Crystal record: NiCo2CuSn4 (C2/m)

This crystal was derived from NiAu2CuSn4 (C2/m; itself made from NiAuSn2 by substitution) by replacing Au by Co.

We optimised the atoms and lattice with plane-wave r2SCAN in our DFT code, keeping the symmetry. For comparison we relaxed it with the hybrid HSE06 (our DFT code), PBEsol (our DFT code) and the machine-learned potential SevenNet-l3i5.

Computing times, on virtual CPUs of a shared AMD EPYC server
Method | k-points | One run
r2SCAN (our DFT code) | 9×9×9 | 2.5 min on 2 CPUs
r2SCAN (VASP) | 9×9×9 | not given
PBEsol (our DFT code) | 9×9×9 | 2.2 min on 1 CPU
r2SCAN (our DFT code, second run) | 9×9×9 | 53 s on 2 CPUs
HSE06 (our DFT code) | 7×7×7 | 63 s on 8 CPUs
HISS (our DFT code) | 7×7×7 | 67 s on 8 CPUs
SevenNet-l3i5 | n/a | under 1 s on 1 CPU
PBEsol+DMFT (w2dynamics) | 10×10×10 | not given
One run is the wall time to compute the 8-atom cell from scratch, at fixed geometry with those k-points, plus any analysis of its bands, orbitals and charges, which differs between methods. DMFT's k-points and times are for primitive cells, which can have fewer atoms, and one run covers its bands and all the iterations of its loop.

The properties listed below are for a state with no moment on Co or Ni. HSE06 tends to make a metal's bands too wide and its moments too large, so a GGA is often nearer to measurement. The density of states is a broadened average over interpolated bands, and can be 20% or more from the value at the Fermi level itself.

Formation energy (eV/atom): r2SCAN gives 0.020, HSE06 gives 0.075, PBEsol gives −0.133, SevenNet-l3i5 gives −0.071
Volume per atom (Å³): r2SCAN gives 17.19, HSE06 gives 17.09, PBEsol gives 16.92, SevenNet-l3i5 gives 17.74
Bulk modulus (GPa): PBEsol gives 125, SevenNet-l3i5 gives 116
Density of states at E_F (states/eV per atom): r2SCAN gives 0.58, HSE06 gives 0.39, PBEsol gives 0.62
Shear modulus (GPa): PBEsol gives 52, SevenNet-l3i5 gives 20
Debye temperature from elasticity (K): PBEsol gives 316, SevenNet-l3i5 gives 199
Highest phonon at Γ (cm⁻¹): PBEsol gives 251, SevenNet-l3i5 gives 237

It has no band gap in r2SCAN. It has none in HSE06 or HISS either. Dynamical mean-field theory (PBEsol+DMFT in w2dynamics; U = 7.3 eV and J = 0.88 eV on Co d; U = 8.5 eV and J = 0.93 eV on Ni d) describes the paramagnet at 600 K. Such results depend on U and J. The paramagnet is a Fermi liquid. It has a mass enhancement of 1.3 and no large unscreened d moment.

At 0 K, PBEsol finds no imaginary vibration at the zone centre.

The crystal is monoclinic (C2/m). Its primitive cell in extended XYZ format, in Å:
8
Lattice="0 3.9495 0 2.3299 -1.9748 5.6604 6.1547 -1.9748 0.0073" pbc="T T T"
Ni 4.242 0 2.834
Cu 0 0 0
Sn 4.152 0 5.436
Sn 4.333 0 0.232
Sn 5.924 -1.975 2.663
Sn 2.561 1.975 3.004
Co 2.055 0 1.445
Co 6.43 0 4.223